Relaxed structures: SrN

In SrN, every N atom was replaced by P or As. Each began in the structure of SrN, and the atoms and the lattice relaxed within its symmetry.

SrP (C2/m), relaxed in r2SCAN (VASP):
{"group": "C2/m", "cell": {"a": 15.358, "b": 4.491, "c": 7.458, "beta": 102.15}, "sites": [["P", "4i", 0.0078, 0.5, 0.6425], ["P", "4i", 0.2422, 0, 0.24], ["Sr", "4i", 0.1434, 0.5, 0.0361], ["Sr", "4i", 0.1438, 0, 0.5432]]}

SrP (C2/m), relaxed in PBEsol (VASP):
{"group": "C2/m", "cell": {"a": 15.055, "b": 4.426, "c": 7.361, "beta": 101.78}, "sites": [["P", "4i", 0.0083, 0.5, 0.6453], ["P", "4i", 0.2443, 0, 0.2401], ["Sr", "4i", 0.1417, 0.5, 0.0394], ["Sr", "4i", 0.1427, 0, 0.5423]]}

SrAs (C2/m), relaxed in r2SCAN (VASP):
{"group": "C2/m", "cell": {"a": 15.655, "b": 4.59, "c": 7.637, "beta": 100.79}, "sites": [["As", "4i", 0.0056, 0.5, 0.6549], ["As", "4i", 0.2438, 0, 0.2417], ["Sr", "4i", 0.1429, 0, 0.546], ["Sr", "4i", 0.1441, 0.5, 0.0438]]}

SrAs (C2/m), relaxed in PBEsol (VASP):
{"group": "C2/m", "cell": {"a": 15.394, "b": 4.52, "c": 7.562, "beta": 100.59}, "sites": [["As", "4i", 0.0063, 0.5, 0.6574], ["As", "4i", 0.2459, 0, 0.2417], ["Sr", "4i", 0.142, 0, 0.5442], ["Sr", "4i", 0.1425, 0.5, 0.0459]]}
